Relaxed structures: ScAgSnS3

Films of ScAgSnS3 with (010) faces were cut to different thicknesses. Each has the bulk's composition, and bare surfaces. Indices refer to the conventional cell of the ordered crystal (Cmcm). The in-plane lattice was held at the bulk's, and all atoms relaxed.

The (010) surface of ScAgSnS3 (Cmcm), 6.8 Å film, relaxed in PBEsol:
12
Lattice="10.0896 0 0 0 3.7306 0 0 0 17.8853" pbc="T T F"
Sn 7.567 0 6.49
Ag 2.522 0 7.102
S 0.182 0 7.19
S 4.863 0 7.19
S 7.567 1.865 8.297
Sc 0 1.865 8.943
Sc 5.045 1.865 8.943
S 2.522 1.865 9.589
S 5.227 0 10.695
S 9.908 0 10.695
Ag 7.567 0 10.783
Sn 2.522 0 11.395

The (010) surface of ScAgSnS3 (Cmcm), 13.7 Å film, relaxed in PBEsol:
24
Lattice="10.0896 0 0 0 3.7306 0 0 0 24.7225" pbc="T T F"
Sn 7.567 0 6.596
S 0.18 0 7.129
S 4.864 0 7.129
Ag 2.522 0 7.432
S 7.567 1.865 8.409
Sc 0.037 1.865 8.879
Sc 5.008 1.865 8.879
S 2.522 1.865 9.592
S 5.212 0 10.646
S 9.922 0 10.646
Ag 7.567 0 11.031
Sn 2.522 0 11.466
Sn 7.567 1.865 13.256
Ag 2.522 1.865 13.691
S 0.168 1.865 14.077
S 4.877 1.865 14.077
S 7.567 0 15.131
Sc 5.081 0 15.844
Sc 10.053 0 15.844
S 2.522 0 16.313
Ag 7.567 1.865 17.29
S 5.225 1.865 17.593
S 9.909 1.865 17.593
Sn 2.522 1.865 18.126

The (010) surface of ScAgSnS3 (Cmcm), 20.5 Å film, relaxed in PBEsol:
36
Lattice="10.0896 0 0 0 3.7306 0 0 0 31.5597" pbc="T T F"
Sn 7.567 0 6.601
S 0.18 0 7.144
S 4.865 0 7.144
Ag 2.522 0 7.411
S 7.567 1.865 8.412
Sc 0.032 1.865 8.894
Sc 5.013 1.865 8.894
S 2.522 1.865 9.599
S 5.218 0 10.659
S 9.916 0 10.659
Ag 7.567 0 11.077
Sn 2.522 0 11.465
Sn 7.567 1.865 13.326
Ag 2.522 1.865 13.714
S 0.17 1.865 14.033
S 4.875 1.865 14.033
S 7.567 0 15.19
Sc 0 0 15.78
Sc 5.045 0 15.78
S 2.522 0 16.37
S 5.215 1.865 17.526
S 9.92 1.865 17.526
Ag 7.567 1.865 17.846
Sn 2.522 1.865 18.234
Sn 7.567 0 20.095
Ag 2.522 0 20.483
S 0.173 0 20.901
S 4.872 0 20.901
S 7.567 1.865 21.961
Sc 5.076 1.865 22.666
Sc 10.058 1.865 22.666
S 2.522 1.865 23.147
Ag 7.567 0 24.149
S 5.225 0 24.415
S 9.91 0 24.415
Sn 2.522 0 24.958
